Relaxed structures: Cd3ZnSn2O8

In Cd3ZnSn2O8, one Sn atom in 4 was replaced by Al, Ga or Sb. All runs used one cell of 28 atoms, in which the atoms and the lattice relaxed.

Cd3ZnSn2O8 (Imm2), relaxed in r2SCAN:
{"group": "Imm2", "cell": {"a": 6.311, "b": 6.428, "c": 9.262}, "sites": [["Cd", "2b", 0, 0.5, 0.1398], ["Cd", "4c", 0.2475, 0.5, 0.7502], ["O", "4c", 0.2177, 0, 0.4999], ["O", "4c", 0.2265, 0.5, 0.495], ["O", "4d", 0, 0.2382, 0.2835], ["O", "4d", 0, 0.2458, 0.7234], ["Sn", "4d", 0, 0.2495, 0.5009], ["Zn", "2a", 0, 0, 0.8546]]}

Cd3ZnSn2O8 (Imm2), relaxed in PBEsol:
{"group": "Imm2", "cell": {"a": 6.296, "b": 6.44, "c": 9.235}, "sites": [["Cd", "2b", 0, 0.5, 0.1408], ["Cd", "4c", 0.2471, 0.5, 0.7501], ["O", "4c", 0.2193, 0, 0.5], ["O", "4c", 0.2279, 0.5, 0.4945], ["O", "4d", 0, 0.2372, 0.282], ["O", "4d", 0, 0.2463, 0.7248], ["Sn", "4d", 0, 0.2495, 0.5009], ["Zn", "2a", 0, 0, 0.8548]]}

Cd3ZnSn2O8 (Imm2), relaxed in r2SCAN+D3(BJ):
{"group": "Imm2", "cell": {"a": 6.278, "b": 6.41, "c": 9.242}, "sites": [["Cd", "2b", 0, 0.5, 0.1397], ["Cd", "4c", 0.2473, 0.5, 0.7501], ["O", "4c", 0.2184, 0, 0.4995], ["O", "4c", 0.2275, 0.5, 0.495], ["O", "4d", 0, 0.2387, 0.2835], ["O", "4d", 0, 0.245, 0.7234], ["Sn", "4d", 0, 0.2495, 0.5009], ["Zn", "2a", 0, 0, 0.8556]]}

Cd3ZnSn2O8 (Imm2), relaxed in HSE06:
{"group": "Imm2", "cell": {"a": 6.341, "b": 6.412, "c": 9.248}, "sites": [["Cd", "2b", 0, 0.5, 0.1394], ["Cd", "4c", 0.2481, 0.5, 0.7503], ["O", "4c", 0.2162, 0, 0.5008], ["O", "4c", 0.224, 0.5, 0.4951], ["O", "4d", 0, 0.2378, 0.2836], ["O", "4d", 0, 0.2478, 0.7229], ["Sn", "4d", 0, 0.2497, 0.5008], ["Zn", "2a", 0, 0, 0.8534]]}

Al substituting for Sn in Cd3ZnSn2O8 (Imm2), 1 in 4, spin-polarized, relaxed in r2SCAN:
28
Lattice="-6.2757 0 0 0 -6.3071 0.0224 0 -0.0317 9.1988" pbc="T T T"
Sn -3.138 -4.725 0.023
Sn -3.138 -1.57 0.012
Cd 0 -3.212 1.322
O -3.138 -4.685 2.088
O -3.138 -1.583 2.095
Cd -4.691 -6.271 2.379
Cd -1.585 -6.271 2.379
O 0 -1.489 2.577
O 0 -4.797 2.768
Zn -3.138 -3.166 3.4
O -4.893 -3.232 4.547
O -1.382 -3.232 4.547
O -4.971 -6.253 4.634
O -1.305 -6.253 4.634
Al 0 -4.793 4.642
Sn 0 -1.606 4.602
Cd -3.138 -0.032 5.774
O 0 -4.785 6.551
O 0 -1.593 6.675
Cd -4.723 -3.219 6.855
Cd -1.552 -3.219 6.855
O -3.138 -4.713 7.209
O -3.138 -1.685 7.183
Zn 0 -6.295 7.834
O -4.573 -6.326 9.188
O -1.703 -6.326 9.188
O -4.516 -3.182 9.2
O -1.759 -3.182 9.2

Al substituting for Sn in Cd3ZnSn2O8 (Imm2), 1 in 4, spin-polarized, relaxed in PBEsol:
28
Lattice="-6.2623 0 0 0 -6.3181 0.0231 0 -0.033 9.1676" pbc="T T T"
Sn -3.131 -4.734 0.025
Sn -3.131 -1.574 0.015
Cd 0 -3.221 1.327
O -3.131 -4.698 2.092
O -3.131 -1.581 2.102
Cd -4.684 -6.28 2.37
Cd -1.579 -6.28 2.37
O 0 -1.489 2.559
O 0 -4.805 2.745
Zn -3.131 -3.171 3.387
O -4.88 -3.242 4.533
O -1.382 -3.242 4.533
O -4.955 -6.258 4.626
O -1.308 -6.258 4.626
Al 0 -4.787 4.616
Sn 0 -1.606 4.591
Cd -3.131 -0.037 5.758
O 0 -4.793 6.537
O 0 -1.602 6.67
Cd -4.715 -3.228 6.833
Cd -1.547 -3.228 6.833
O -3.131 -1.701 7.143
O -3.131 -4.719 7.17
Zn 0 -6.307 7.814
O -4.573 -6.34 9.151
O -1.689 -6.34 9.151
O -4.518 -3.19 9.166
O -1.744 -3.19 9.166

Al substituting for Sn in Cd3ZnSn2O8 (Imm2), 1 in 4, spin-polarized, relaxed in r2SCAN+D3(BJ):
28
Lattice="-6.2491 0 0 0 -6.2891 0.0236 0 -0.0335 9.1712" pbc="T T T"
Sn -3.125 -4.712 0.025
Sn -3.125 -1.566 0.015
Cd 0 -3.206 1.318
O -3.125 -4.667 2.082
O -3.125 -1.584 2.091
Cd -4.672 -6.253 2.372
Cd -1.577 -6.253 2.372
O 0 -1.491 2.572
O 0 -4.779 2.758
Zn -3.125 -3.158 3.392
O -4.871 -3.226 4.539
O -1.379 -3.226 4.539
O -4.949 -6.231 4.623
O -1.3 -6.231 4.623
Al 0 -4.77 4.621
Sn 0 -1.601 4.591
Cd -3.125 -0.035 5.752
O 0 -4.777 6.533
O 0 -1.586 6.659
Cd -4.703 -3.212 6.835
Cd -1.546 -3.212 6.835
O -3.125 -4.707 7.187
O -3.125 -1.681 7.16
Zn 0 -6.281 7.824
O -4.56 -6.311 9.161
O -1.69 -6.311 9.161
O -4.502 -3.175 9.166
O -1.747 -3.175 9.166

Ga substituting for Sn in Cd3ZnSn2O8 (Imm2), 1 in 4, spin-polarized, relaxed in r2SCAN:
28
Lattice="-6.2947 0 0 0 -6.3447 0.0296 0 -0.0418 9.2028" pbc="T T T"
Sn -3.147 -4.755 0.029
Sn -3.147 -1.584 0.017
Cd 0 -3.215 1.309
O -3.147 -4.717 2.095
O -3.147 -1.589 2.09
Cd -4.703 -6.315 2.383
Cd -1.591 -6.315 2.383
O 0 -1.496 2.572
O 0 -4.836 2.71
Zn -3.147 -3.17 3.387
O -4.958 -6.342 4.642
O -1.336 -6.342 4.642
Ga 0 -4.814 4.643
O -4.878 -3.203 4.555
O -1.417 -3.203 4.555
Sn 0 -1.619 4.606
Cd -3.147 -0.053 5.801
O 0 -4.814 6.626
O 0 -1.616 6.69
Cd -4.735 -3.242 6.863
Cd -1.56 -3.242 6.863
O -3.147 -4.744 7.214
O -3.147 -1.716 7.195
Zn 0 -6.362 7.869
O -4.577 -6.378 9.194
O -1.717 -6.378 9.194
O -4.522 -3.214 9.207
O -1.773 -3.214 9.207

Ga substituting for Sn in Cd3ZnSn2O8 (Imm2), 1 in 4, spin-polarized, relaxed in PBEsol:
28
Lattice="-6.2801 0 0 0 -6.3554 0.029 0 -0.0413 9.1755" pbc="T T T"
Sn -3.14 -4.763 0.029
Sn -3.14 -1.586 0.017
Cd 0 -3.222 1.315
O -3.14 -4.729 2.101
O -3.14 -1.587 2.097
Cd -4.693 -6.325 2.374
Cd -1.587 -6.325 2.374
O 0 -1.494 2.552
O 0 -4.848 2.69
Zn -3.14 -3.174 3.377
O -4.862 -3.212 4.541
O -1.418 -3.212 4.541
O -4.939 -6.35 4.629
O -1.341 -6.35 4.629
Ga 0 -4.816 4.626
Sn 0 -1.62 4.594
Cd -3.14 -0.054 5.79
O 0 -4.818 6.614
O 0 -1.623 6.684
Cd -4.726 -3.248 6.844
Cd -1.554 -3.248 6.844
O -3.14 -4.746 7.178
O -3.14 -1.726 7.158
Zn 0 -6.37 7.846
O -4.577 -6.389 9.161
O -1.703 -6.389 9.161
O -4.522 -3.218 9.18
O -1.758 -3.218 9.18

Ga substituting for Sn in Cd3ZnSn2O8 (Imm2), 1 in 4, spin-polarized, relaxed in r2SCAN+D3(BJ):
28
Lattice="-6.266 0 0 0 -6.3254 0.0302 0 -0.0427 9.1823" pbc="T T T"
Sn -3.133 -4.74 0.03
Sn -3.133 -1.579 0.017
Cd 0 -3.207 1.305
O -3.133 -4.698 2.091
O -3.133 -1.588 2.086
Cd -4.681 -6.295 2.378
Cd -1.585 -6.295 2.378
O 0 -1.494 2.566
O 0 -4.819 2.704
Zn -3.133 -3.16 3.385
O -4.852 -3.196 4.546
O -1.414 -3.196 4.546
O -4.933 -6.322 4.63
O -1.333 -6.322 4.63
Ga 0 -4.799 4.634
Sn 0 -1.614 4.596
Cd -3.133 -0.055 5.786
O 0 -4.804 6.613
O 0 -1.608 6.677
Cd -4.714 -3.233 6.848
Cd -1.552 -3.233 6.848
O -3.133 -4.734 7.198
O -3.133 -1.709 7.178
Zn 0 -6.343 7.863
O -4.563 -6.36 9.175
O -1.703 -6.36 9.175
O -4.505 -3.204 9.183
O -1.76 -3.204 9.183

Sb substituting for Sn in Cd3ZnSn2O8 (Imm2), 1 in 4, relaxed in r2SCAN:
28
Lattice="-6.3615 0 0 0 -6.4407 -0.0192 0 0.0274 9.2825" pbc="T T T"
Sn -3.181 -4.832 -0.011
O -4.559 -3.223 -0.003
O -1.802 -3.223 -0.003
Sn -3.181 -1.613 -0.001
Cd 0 -3.198 1.273
O -3.181 -4.832 2.061
O -3.181 -1.638 2.079
Cd -4.758 -0.008 2.298
Cd -1.604 -0.008 2.298
O 0 -1.522 2.645
O 0 -4.885 2.665
Zn -3.181 -3.244 3.235
O -5.009 -6.366 4.626
O -1.352 -6.366 4.626
Sb 0 -4.817 4.636
O -4.96 -3.267 4.588
O -1.401 -3.267 4.588
Sn 0 -1.594 4.656
Cd -3.181 -6.393 5.925
O 0 -4.845 6.654
O 0 -1.56 6.709
Cd -4.788 -3.185 6.975
Cd -1.573 -3.185 6.975
O -3.181 -4.709 7.251
O -3.181 -1.655 7.254
Zn 0 0.008 7.963
O -4.622 0.027 9.231
O -1.74 0.027 9.231

Sb substituting for Sn in Cd3ZnSn2O8 (Imm2), 1 in 4, relaxed in PBEsol:
28
Lattice="-6.3407 0 0 0 -6.4554 -0.0192 0 0.0276 9.2539" pbc="T T T"
Sn -3.17 -4.842 -0.011
O -4.556 -3.23 -0.002
O -1.785 -3.23 -0.002
Sn -3.17 -1.616 0
Cd 0 -3.206 1.28
O -3.17 -4.847 2.068
O -3.17 -1.638 2.086
Cd -4.74 -0.008 2.29
Cd -1.601 -0.008 2.29
O 0 -4.905 2.638
O 0 -1.519 2.621
Zn -3.17 -3.252 3.227
O -4.979 -6.385 4.613
O -1.362 -6.385 4.613
Sb 0 -4.828 4.621
O -4.929 -3.271 4.567
O -1.412 -3.271 4.567
Sn 0 -1.598 4.641
Cd -3.17 -6.406 5.92
O 0 -4.852 6.651
O 0 -1.568 6.702
Cd -4.776 -3.192 6.952
Cd -1.565 -3.192 6.952
O -3.17 -4.711 7.215
O -3.17 -1.665 7.217
Zn 0 0.009 7.939
O -4.617 0.028 9.199
O -1.724 0.028 9.199

Sb substituting for Sn in Cd3ZnSn2O8 (Imm2), 1 in 4, relaxed in r2SCAN+D3(BJ):
28
Lattice="-6.3265 0 0 0 -6.4244 -0.0193 0 0.0276 9.259" pbc="T T T"
Sn -3.163 -4.819 -0.011
O -4.539 -3.215 -0.007
O -1.788 -3.215 -0.007
Sn -3.163 -1.609 0
Cd 0 -3.191 1.27
O -3.163 -4.815 2.058
O -3.163 -1.638 2.075
Cd -4.73 -0.008 2.292
Cd -1.596 -0.008 2.292
O 0 -1.521 2.637
O 0 -4.871 2.657
Zn -3.163 -3.236 3.239
O -4.977 -6.35 4.61
O -1.35 -6.35 4.61
Sb 0 -4.805 4.624
O -4.925 -3.259 4.575
O -1.402 -3.259 4.575
Sn 0 -1.589 4.644
Cd -3.163 -6.377 5.908
O 0 -4.836 6.637
O 0 -1.551 6.693
Cd -4.763 -3.177 6.956
Cd -1.563 -3.177 6.956
O -3.163 -4.699 7.231
O -3.163 -1.648 7.235
Zn 0 0.009 7.95
O -4.603 0.027 9.208
O -1.724 0.027 9.208

Sb substituting for Sn in Cd3ZnSn2O8 (Imm2), 1 in 4, relaxed in HSE06:
28
Lattice="-6.3988 0 0 0 -6.4221 -0.0191 0 0.0272 9.2738" pbc="T T T"
Sn -3.199 -4.819 -0.012
O -4.576 -3.213 0.005
O -1.823 -3.213 0.005
Sn -3.199 -1.606 -0.002
Cd 0 -3.189 1.266
O -3.199 -4.831 2.053
O -3.199 -1.62 2.07
Cd -4.789 -0.008 2.297
Cd -1.609 -0.008 2.297
O 0 -1.515 2.644
O 0 -4.874 2.668
Zn -3.199 -3.235 3.211
O -5.051 -6.344 4.631
O -1.348 -6.344 4.631
Sb 0 -4.802 4.633
O -5.011 -3.263 4.588
O -1.387 -3.263 4.588
Sn 0 -1.591 4.652
Cd -3.199 -6.372 5.916
O 0 -4.819 6.641
O 0 -1.57 6.699
Cd -4.811 -3.176 6.97
Cd -1.587 -3.176 6.97
O -3.199 -4.692 7.247
O -3.199 -1.652 7.249
Zn 0 0.007 7.944
O -4.632 0.027 9.225
O -1.767 0.027 9.225
